Relaxed structures: YAgTe2

Films of YAgTe2 with (100) faces were cut to different thicknesses. Each has the bulk's composition, and bare surfaces. Indices refer to the conventional cell of the ordered crystal (P-421m). The in-plane lattice was held at the bulk's, and all atoms relaxed.

The (100) surface of YAgTe2 (P-421m), 3.5 Å film, relaxed in PBEsol (VASP):
4
Lattice="6.9228 0 0 0 4.7025 0 0 0 15.8004" pbc="T T F"
Te 4.784 1.077 6.417
Ag 0 1.077 7.9
Y 3.461 3.428 7.9
Te 2.139 1.077 9.383
